Relaxed structures: InGaNAs

In InGaNAs, one In atom in 9 was replaced by Cd or Pb. All runs used one cell of 36 atoms, in which the atoms and the lattice relaxed.

InGaNAs (P3m1), relaxed in r2SCAN (VASP):
{"group": "P3m1", "cell": {"a": 3.764, "c": 6.177}, "sites": [["As", "1a", 0, 0, 0.1132], ["Ga", "1b", "1/3", "2/3", 0.9561], ["In", "1a", 0, 0, 0.5408], ["N", "1b", "1/3", "2/3", 0.6399]]}

Cd substituting for In in InGaNAs (P3m1), 1 in 9, relaxed in r2SCAN (VASP):
{"group": "R3m", "cell": {"a": 11.252, "c": 18.699}, "sites": [["As", "3a", 0, 0, 0.0368], ["As", "3a", 0, 0, 0.3717], ["As", "3a", 0, 0, 0.7057], ["As", "18c", 0.0001, 0.334, 0.0387], ["Cd", "3a", 0, 0, 0.8477], ["Ga", "9b", 0.22, 0.11, 0.6507], ["Ga", "9b", 0.2211, 0.4421, 0.6505], ["Ga", "9b", 0.2222, 0.4443, 0.9841], ["In", "3a", 0, 0, 0.179], ["In", "3a", 0, 0, 0.5145], ["In", "18c", 0.0005, 0.3351, 0.1805], ["N", "9b", 0.2169, 0.4337, 0.548], ["N", "9b", 0.222, 0.4441, 0.2132], ["N", "9b", 0.2221, 0.1111, 0.2132]]}

Cd substituting for In in InGaNAs (P3m1), 1 in 9, relaxed in PBEsol (VASP):
{"group": "R3m", "cell": {"a": 11.208, "c": 18.682}, "sites": [["As", "3a", 0, 0, 0.0375], ["As", "3a", 0, 0, 0.3721], ["As", "3a", 0, 0, 0.7068], ["As", "18c", 0, 0.334, 0.0391], ["Cd", "3a", 0, 0, 0.848], ["Ga", "9b", 0.2195, 0.1098, 0.6502], ["Ga", "9b", 0.2211, 0.4423, 0.6502], ["Ga", "9b", 0.2221, 0.4441, 0.9837], ["In", "3a", 0, 0, 0.1794], ["In", "3a", 0, 0, 0.5143], ["In", "18c", 0.0004, 0.335, 0.1805], ["N", "9b", 0.2175, 0.435, 0.5478], ["N", "9b", 0.2221, 0.4442, 0.213], ["N", "9b", 0.2222, 0.4444, 0.8798]]}

Pb substituting for In in InGaNAs (P3m1), 1 in 9, relaxed in r2SCAN (VASP):
{"group": "R3m", "cell": {"a": 11.346, "c": 18.695}, "sites": [["As", "3a", 0, 0, 0.0341], ["As", "3a", 0, 0, 0.3721], ["As", "3a", 0, 0, 0.6984], ["As", "18c", 0.0005, 0.332, 0.3721], ["Ga", "9b", 0.2188, 0.4376, 0.6521], ["Ga", "9b", 0.2213, 0.1107, 0.3173], ["Ga", "9b", 0.2215, 0.4429, 0.3171], ["In", "3a", 0, 0, 0.1778], ["In", "3a", 0, 0, 0.5164], ["In", "18c", 0.004, 0.3352, 0.1805], ["N", "9b", 0.2099, 0.4199, 0.5493], ["N", "9b", 0.2214, 0.4428, 0.213], ["N", "9b", 0.2216, 0.1108, 0.2128], ["Pb", "3a", 0, 0, 0.8504]]}

Pb substituting for In in InGaNAs (P3m1), 1 in 9, relaxed in PBEsol (VASP):
{"group": "R3m", "cell": {"a": 11.304, "c": 18.675}, "sites": [["As", "3a", 0, 0, 0.0341], ["As", "3a", 0, 0, 0.3726], ["As", "3a", 0, 0, 0.7001], ["As", "18c", 0.0004, 0.3318, 0.3724], ["Ga", "9b", 0.2186, 0.4371, 0.6515], ["Ga", "9b", 0.2212, 0.1106, 0.3167], ["Ga", "9b", 0.2217, 0.4435, 0.3168], ["In", "3a", 0, 0, 0.1775], ["In", "3a", 0, 0, 0.5167], ["In", "18c", 0.0041, 0.3352, 0.1806], ["N", "9b", 0.2099, 0.4199, 0.5491], ["N", "9b", 0.2215, 0.1108, 0.2125], ["N", "9b", 0.2215, 0.443, 0.213], ["Pb", "3a", 0, 0, 0.8517]]}
